Orthorhombic Bi4Te3S3 from first principles

This crystal was modelled from Bi2S3 (Pnma) by replacing 50% of the S by Te in an ordered pattern.

r2SCAN+D3(BJ): meta-GGA DFT (our DFT code), gave the structure
HSE06+D3(BJ): hybrid DFT (our DFT code), relaxed for itself

Computing times, on virtual CPUs of a shared AMD EPYC server
Method | k-points | One run
r2SCAN+D3(BJ) (our DFT code) | 2×5×2 | 2.1 min on 2 CPUs
r2SCAN+D4 (VASP) | 2×5×2 | not given
DSH (VASP) | 1×3×1 | not given
HSE06+D3(BJ) (our DFT code) | 2×4×2 | 2.1 min on 4 CPUs
One run is the wall time to compute the 20-atom cell from scratch, at fixed geometry with those k-points, plus any analysis of its bands, orbitals and charges, which differs between methods. One run of DSH (VASP) leaves out the run for its permittivity. Semilocal runs correct the energies, forces and stresses of HSE06+D3(BJ) (our DFT code) for a coarse k-mesh, and a single run's time leaves them out.

Spin-orbit coupling is left out of the properties listed below, though the crystal holds Bi and Te. The formation energy's elemental references include the S8 molecule. HSE06+D3(BJ) (our DFT code): In tests on layered crystals, this functional made a layer's own lattice about 1% too small, and put the layers about 3% too close. The HSE06+D3(BJ) k-mesh is coarse, which can put its gap about 0.05 eV off.

data_Bi4Te3S3
_symmetry_space_group_name_H-M 'Pmn21'
_symmetry_Int_Tables_number 31
_cell_length_a 4.167
_cell_length_b 13.016
_cell_length_c 11.569
_cell_angle_alpha 90
_cell_angle_beta 90
_cell_angle_gamma 90
loop_
_atom_site_label
_atom_site_fract_x
_atom_site_fract_y
_atom_site_fract_z
S1 0 0.7225 0.625
Te1 0 0.179 0.8513
S2 0 0.5675 0.322
Te2 0 0.0238 0.2105
Te3 0 0.3987 0.5417
S3 0 0.8521 0.946
Bi1 0 0.7206 0.1653
Bi2 0 0.2294 0.3308
Bi3 0 0.3764 0.9665
Bi4 0 0.9071 0.5409

Property | Method and value
Band gap (eV) | r2SCAN+D3(BJ) gives 0.97, HSE06+D3(BJ) gives 1.20
Formation energy (eV/atom) | r2SCAN+D3(BJ) gives −0.316, HSE06+D3(BJ) gives −0.308
Volume per atom (Å³) | r2SCAN+D3(BJ) gives 31.37, HSE06+D3(BJ) gives 28.77

In r2SCAN+D3(BJ) the gap is indirect; the valence edge is mainly Te p and S p; the conduction edge is mainly Bi p. Local-orbital LDA in the program CP2K disagrees on the band gap, giving 0.53 eV. rVV10 in our DFT code disagrees on the band gap, giving 0.60 eV. VdW-DF2 in the program VASP has no result, as it relaxes the crystal to another structure.

At 0 K, r2SCAN+D3(BJ) finds no imaginary vibration at the zone centre. Its r2SCAN+D3(BJ) energy of mixing from Bi2S3 and Bi2Te3 in the Pnma structure is +55 meV/atom.